Relaxed structures: Au2In3Sb

Biaxial strain was applied to Au2In3Sb in the (0001) plane. Positive strain is tensile. Indices refer to the conventional cell of the ordered crystal (R3m). The atoms and the rest of the lattice relaxed, so that the only stress is the imposed one.

Au2In3Sb (R3m), -1% biaxial strain in the (0001) plane, relaxed in PBEsol (VASP):
{"group": "R3m", "cell": {"a": 4.588, "c": 23.442}, "sites": [["Au", "3a", 0, 0, 0.0016], ["Au", "3a", 0, 0, 0.4994], ["In", "3a", 0, 0, 0.1235], ["In", "3a", 0, 0, 0.3792], ["In", "3a", 0, 0, 0.8739], ["Sb", "3a", 0, 0, 0.6225]]}

Au2In3Sb (R3m), +1% biaxial strain in the (0001) plane, relaxed in PBEsol (VASP):
{"group": "R3m", "cell": {"a": 4.681, "c": 22.893}, "sites": [["Au", "3a", 0, 0, 0.0011], ["Au", "3a", 0, 0, 0.4997], ["In", "3a", 0, 0, 0.1251], ["In", "3a", 0, 0, 0.3776], ["In", "3a", 0, 0, 0.8723], ["Sb", "3a", 0, 0, 0.6242]]}

Au2In3Sb (R3m), +2% biaxial strain in the (0001) plane, relaxed in PBEsol (VASP):
{"group": "R3m", "cell": {"a": 4.727, "c": 22.581}, "sites": [["Au", "3a", 0, 0, 0.5001], ["Au", "3a", 0, 0, 0.9992], ["In", "3a", 0, 0, 0.1288], ["In", "3a", 0, 0, 0.6235], ["In", "3a", 0, 0, 0.8738], ["Sb", "3a", 0, 0, 0.3746]]}

Au2In3Sb (R3m), +2% biaxial strain in the (0001) plane, other dimensions held, relaxed in PBEsol (VASP):
{"group": "R3m", "cell": {"a": 4.727, "c": 23.169}, "sites": [["Au", "3a", 0, 0, 0.5003], ["Au", "3a", 0, 0, 0.9988], ["In", "3a", 0, 0, 0.1275], ["In", "3a", 0, 0, 0.6223], ["In", "3a", 0, 0, 0.8751], ["Sb", "3a", 0, 0, 0.3759]]}
